TaW2Mo4 (I4mm)

The starting structure is that of Mo (Fm-3m), with 2/7 of the Mo replaced by W and 1/7 of the Mo replaced by Ta in one ordered arrangement.

Structure relaxed by r2SCAN in our DFT code. Also run on that structure: the hybrid HSE06 (our DFT code). Relaxed separately: PBEsol (our DFT code) and the machine-learned potential PET-MAD-S 1.6.

Computing times, on virtual CPUs of a shared AMD EPYC server
Method | k-points | One run
r2SCAN (our DFT code) | 12×12×12 | 2.1 min on 1 CPU
r2SCAN (VASP) | 12×12×12 | not given
PBEsol (our DFT code) | 12×12×12 | 84 s on 1 CPU
r2SCAN+D3(BJ) (our DFT code) | 12×12×12 | 3.5 min on 2 CPUs
HSE06 (our DFT code) | 11×11×11 | 79 s on 16 CPUs
PET-MAD-S 1.6 | n/a | under 1 s on 1 CPU
One run is the wall time to compute the 7-atom cell from scratch, at fixed geometry with those k-points, plus any analysis of its bands, orbitals and charges, which differs between methods.

HSE06 tends to make a metal's bands too wide and its moments too large, so a GGA is often nearer to measurement. The density of states is a broadened average over interpolated bands, and can be 20% or more from the value at the Fermi level itself.

The crystal is tetragonal (I4mm). Its primitive cell in JSON:
{"lattice_angstrom": [[-3.1714, 0.0, 0.0], [0.0, 3.1714, 0.0], [1.5857, -1.5857, -11.1391]], "species": ["Mo", "Mo", "Mo", "Mo", "Ta", "W", "W"], "fractional": [[0.9994, 0.9994, 0.9988], [0.7169, 0.7169, 0.4339], [0.8584, 0.8584, 0.7167], [0.4274, 0.4274, 0.8547], [0.1435, 0.1435, 0.2869], [0.5684, 0.5684, 0.1368], [0.2861, 0.2861, 0.5722]]}

Formation energy (eV/atom): r2SCAN gives −0.076, PBEsol gives −0.074, PET-MAD-S 1.6 gives −0.050
Volume per atom (Å³): r2SCAN gives 16.00, PBEsol gives 15.72, PET-MAD-S 1.6 gives 16.12
Bulk modulus (GPa): PBEsol gives 283, PET-MAD-S 1.6 gives 193
Density of states at E_F (states/eV per atom): r2SCAN gives 0.36, HSE06 gives 0.28, PBEsol gives 0.40
Shear modulus (GPa): PBEsol gives 134, PET-MAD-S 1.6 gives 97
Debye temperature from elasticity (K): PBEsol gives 409, PET-MAD-S 1.6 gives 349

It has no band gap in r2SCAN, and the states at the Fermi level are mainly Mo d and W d. It has none in HSE06 either.

At 0 K, PBEsol finds no imaginary vibration at the zone centre.